Relaxed structures: Nb2Ti3W3N8

Biaxial strain was applied to Nb2Ti3W3N8 in the (0001) plane. Positive strain is tensile. The atoms and the rest of the lattice relaxed, so that the only stress is the imposed one.

Nb2Ti3W3N8 (P3m1), relaxed in r2SCAN (VASP):
{"group": "P3m1", "cell": {"a": 2.893, "c": 22.501}, "sites": [["N", "1c", "2/3", "1/3", 0.0036], ["N", "1c", "2/3", "1/3", 0.1253], ["N", "1c", "2/3", "1/3", 0.2502], ["N", "1c", "2/3", "1/3", 0.3725], ["N", "1c", "2/3", "1/3", 0.5018], ["N", "1c", "2/3", "1/3", 0.6229], ["N", "1c", "2/3", "1/3", 0.7505], ["N", "1c", "2/3", "1/3", 0.873], ["Nb", "1a", 0, 0, 0.4342], ["Nb", "1a", 0, 0, 0.9384], ["Ti", "1a", 0, 0, 0.1917], ["Ti", "1a", 0, 0, 0.3097], ["Ti", "1a", 0, 0, 0.6867], ["W", "1a", 0, 0, 0.0662], ["W", "1a", 0, 0, 0.5627], ["W", "1a", 0, 0, 0.8106]]}

Nb2Ti3W3N8 (P3m1), relaxed in PBEsol (VASP):
{"group": "P3m1", "cell": {"a": 2.875, "c": 22.336}, "sites": [["N", "1c", "2/3", "1/3", 0.0035], ["N", "1c", "2/3", "1/3", 0.1259], ["N", "1c", "2/3", "1/3", 0.2502], ["N", "1c", "2/3", "1/3", 0.3725], ["N", "1c", "2/3", "1/3", 0.5015], ["N", "1c", "2/3", "1/3", 0.6234], ["N", "1c", "2/3", "1/3", 0.7499], ["N", "1c", "2/3", "1/3", 0.8731], ["Nb", "1a", 0, 0, 0.4343], ["Nb", "1a", 0, 0, 0.9384], ["Ti", "1a", 0, 0, 0.1915], ["Ti", "1a", 0, 0, 0.3098], ["Ti", "1a", 0, 0, 0.6866], ["W", "1a", 0, 0, 0.0663], ["W", "1a", 0, 0, 0.5628], ["W", "1a", 0, 0, 0.8105]]}

Nb2Ti3W3N8 (P3m1), +1% biaxial strain in the (0001) plane, relaxed in r2SCAN (VASP):
{"group": "P3m1", "cell": {"a": 2.922, "c": 22.41}, "sites": [["N", "1c", "2/3", "1/3", 0.0034], ["N", "1c", "2/3", "1/3", 0.125], ["N", "1c", "2/3", "1/3", 0.2501], ["N", "1c", "2/3", "1/3", 0.3727], ["N", "1c", "2/3", "1/3", 0.5018], ["N", "1c", "2/3", "1/3", 0.623], ["N", "1c", "2/3", "1/3", 0.7507], ["N", "1c", "2/3", "1/3", 0.8731], ["Nb", "1a", 0, 0, 0.4343], ["Nb", "1a", 0, 0, 0.9383], ["Ti", "1a", 0, 0, 0.1915], ["Ti", "1a", 0, 0, 0.3097], ["Ti", "1a", 0, 0, 0.6868], ["W", "1a", 0, 0, 0.066], ["W", "1a", 0, 0, 0.5628], ["W", "1a", 0, 0, 0.8107]]}

Nb2Ti3W3N8 (P3m1), +1% biaxial strain in the (0001) plane, relaxed in PBEsol (VASP):
{"group": "P3m1", "cell": {"a": 2.904, "c": 22.249}, "sites": [["N", "1c", "2/3", "1/3", 0.0033], ["N", "1c", "2/3", "1/3", 0.1256], ["N", "1c", "2/3", "1/3", 0.2501], ["N", "1c", "2/3", "1/3", 0.3727], ["N", "1c", "2/3", "1/3", 0.5015], ["N", "1c", "2/3", "1/3", 0.6234], ["N", "1c", "2/3", "1/3", 0.7501], ["N", "1c", "2/3", "1/3", 0.8732], ["Nb", "1a", 0, 0, 0.4344], ["Nb", "1a", 0, 0, 0.9383], ["Ti", "1a", 0, 0, 0.1914], ["Ti", "1a", 0, 0, 0.3098], ["Ti", "1a", 0, 0, 0.6868], ["W", "1a", 0, 0, 0.0662], ["W", "1a", 0, 0, 0.5628], ["W", "1a", 0, 0, 0.8106]]}

Nb2Ti3W3N8 (P3m1), +2% biaxial strain in the (0001) plane, relaxed in r2SCAN (VASP):
{"group": "P3m1", "cell": {"a": 2.951, "c": 22.326}, "sites": [["N", "1c", "2/3", "1/3", 0.0033], ["N", "1c", "2/3", "1/3", 0.1247], ["N", "1c", "2/3", "1/3", 0.25], ["N", "1c", "2/3", "1/3", 0.3729], ["N", "1c", "2/3", "1/3", 0.5018], ["N", "1c", "2/3", "1/3", 0.623], ["N", "1c", "2/3", "1/3", 0.7508], ["N", "1c", "2/3", "1/3", 0.8732], ["Nb", "1a", 0, 0, 0.4344], ["Nb", "1a", 0, 0, 0.9383], ["Ti", "1a", 0, 0, 0.1914], ["Ti", "1a", 0, 0, 0.3096], ["Ti", "1a", 0, 0, 0.687], ["W", "1a", 0, 0, 0.0659], ["W", "1a", 0, 0, 0.5629], ["W", "1a", 0, 0, 0.8108]]}

Nb2Ti3W3N8 (P3m1), +2% biaxial strain in the (0001) plane, relaxed in PBEsol (VASP):
{"group": "P3m1", "cell": {"a": 2.933, "c": 22.159}, "sites": [["N", "1c", "2/3", "1/3", 0.0031], ["N", "1c", "2/3", "1/3", 0.1253], ["N", "1c", "2/3", "1/3", 0.25], ["N", "1c", "2/3", "1/3", 0.3729], ["N", "1c", "2/3", "1/3", 0.5015], ["N", "1c", "2/3", "1/3", 0.6234], ["N", "1c", "2/3", "1/3", 0.7503], ["N", "1c", "2/3", "1/3", 0.8733], ["Nb", "1a", 0, 0, 0.4345], ["Nb", "1a", 0, 0, 0.9382], ["Ti", "1a", 0, 0, 0.1913], ["Ti", "1a", 0, 0, 0.3097], ["Ti", "1a", 0, 0, 0.6869], ["W", "1a", 0, 0, 0.066], ["W", "1a", 0, 0, 0.5629], ["W", "1a", 0, 0, 0.8107]]}

Nb2Ti3W3N8 (P3m1), +3% biaxial strain in the (0001) plane, relaxed in r2SCAN (VASP):
{"group": "P3m1", "cell": {"a": 2.979, "c": 22.245}, "sites": [["N", "1c", "2/3", "1/3", 0.0032], ["N", "1c", "2/3", "1/3", 0.1245], ["N", "1c", "2/3", "1/3", 0.2499], ["N", "1c", "2/3", "1/3", 0.3731], ["N", "1c", "2/3", "1/3", 0.5019], ["N", "1c", "2/3", "1/3", 0.623], ["N", "1c", "2/3", "1/3", 0.7508], ["N", "1c", "2/3", "1/3", 0.8732], ["Nb", "1a", 0, 0, 0.4345], ["Nb", "1a", 0, 0, 0.9383], ["Ti", "1a", 0, 0, 0.1913], ["Ti", "1a", 0, 0, 0.3096], ["Ti", "1a", 0, 0, 0.687], ["W", "1a", 0, 0, 0.0658], ["W", "1a", 0, 0, 0.563], ["W", "1a", 0, 0, 0.8108]]}

Nb2Ti3W3N8 (P3m1), +3% biaxial strain in the (0001) plane, relaxed in PBEsol (VASP):
{"group": "P3m1", "cell": {"a": 2.962, "c": 22.079}, "sites": [["N", "1c", "2/3", "1/3", 0.003], ["N", "1c", "2/3", "1/3", 0.125], ["N", "1c", "2/3", "1/3", 0.2499], ["N", "1c", "2/3", "1/3", 0.3731], ["N", "1c", "2/3", "1/3", 0.5015], ["N", "1c", "2/3", "1/3", 0.6235], ["N", "1c", "2/3", "1/3", 0.7504], ["N", "1c", "2/3", "1/3", 0.8734], ["Nb", "1a", 0, 0, 0.4346], ["Nb", "1a", 0, 0, 0.9382], ["Ti", "1a", 0, 0, 0.1912], ["Ti", "1a", 0, 0, 0.3097], ["Ti", "1a", 0, 0, 0.687], ["W", "1a", 0, 0, 0.0659], ["W", "1a", 0, 0, 0.563], ["W", "1a", 0, 0, 0.8108]]}

Nb2Ti3W3N8 (P3m1), +3% biaxial strain in the (0001) plane, other dimensions held, relaxed in r2SCAN (VASP):
{"group": "P3m1", "cell": {"a": 2.979, "c": 22.5}, "sites": [["N", "1c", "2/3", "1/3", 0.0031], ["N", "1c", "2/3", "1/3", 0.1239], ["N", "1c", "2/3", "1/3", 0.25], ["N", "1c", "2/3", "1/3", 0.3734], ["N", "1c", "2/3", "1/3", 0.5021], ["N", "1c", "2/3", "1/3", 0.6226], ["N", "1c", "2/3", "1/3", 0.7513], ["N", "1c", "2/3", "1/3", 0.8732], ["Nb", "1a", 0, 0, 0.4346], ["Nb", "1a", 0, 0, 0.9382], ["Ti", "1a", 0, 0, 0.1915], ["Ti", "1a", 0, 0, 0.3097], ["Ti", "1a", 0, 0, 0.6871], ["W", "1a", 0, 0, 0.0656], ["W", "1a", 0, 0, 0.5629], ["W", "1a", 0, 0, 0.8109]]}

Nb2Ti3W3N8 (P3m1), +3% biaxial strain in the (0001) plane, other dimensions held, relaxed in PBEsol (VASP):
{"group": "P3m1", "cell": {"a": 2.962, "c": 22.336}, "sites": [["N", "1c", "2/3", "1/3", 0.003], ["N", "1c", "2/3", "1/3", 0.1245], ["N", "1c", "2/3", "1/3", 0.2499], ["N", "1c", "2/3", "1/3", 0.3734], ["N", "1c", "2/3", "1/3", 0.5017], ["N", "1c", "2/3", "1/3", 0.6231], ["N", "1c", "2/3", "1/3", 0.7508], ["N", "1c", "2/3", "1/3", 0.8733], ["Nb", "1a", 0, 0, 0.4347], ["Nb", "1a", 0, 0, 0.9382], ["Ti", "1a", 0, 0, 0.1913], ["Ti", "1a", 0, 0, 0.3098], ["Ti", "1a", 0, 0, 0.687], ["W", "1a", 0, 0, 0.0657], ["W", "1a", 0, 0, 0.5629], ["W", "1a", 0, 0, 0.8108]]}
